Ag3Au5 (I4/mmm)

Ag3Au5 was derived from Au (Fm-3m) by replacing 37.5% of the Au by Ag in an ordered pattern.

Method
Structure relaxed by PBEsol in the program VASP. Relaxed separately: the machine-learned potential SevenNet-l3i5.

Computing times, on virtual CPUs of a shared server
Method | k-points | One run
PBEsol (VASP) | 9×9×9 | 2.5 min on 2 CPUs
SevenNet-l3i5 | n/a | under 1 s on 1 CPU
One run is the wall time to compute the 8-atom cell from scratch, at fixed geometry with those k-points, plus any analysis of its bands, orbitals and charges, which differs between methods.

The density of states is a broadened average over interpolated bands, and can be 20% or more from the value at the Fermi level itself. A review of the runs doubts the density of states, as the k-mesh, or the interpolation on it, may be too coarse.

Structure
The crystal is tetragonal (I4/mmm). Its primitive cell in fractional coordinates:
a, b, c = 5.762, 5.762, 5.762 Å; α, β, γ = 120.37°, 120.37°, 89.37°
Ag 0 0 0
Ag 0.5 0 0.5
Ag 0 0.5 0.5
Au 0.5 0.5 0.5
Au 0 0.5 0
Au 0.5 0 0
Au 0 0 0.5
Au 0.5 0.5 0

Properties
Property | Method and value
Formation energy (eV/atom) | PBEsol gives −0.055, SevenNet-l3i5 gives −0.050
Volume per atom (Å³) | PBEsol gives 16.81, SevenNet-l3i5 gives 18.06
Bulk modulus (GPa) | SevenNet-l3i5 gives 120
Density of states at E_F (states/eV per atom) | PBEsol gives 0.28

It has no band gap in PBEsol.

Stability
At 0 K, SevenNet-l3i5 finds no imaginary vibration in a supercell of 64 atoms.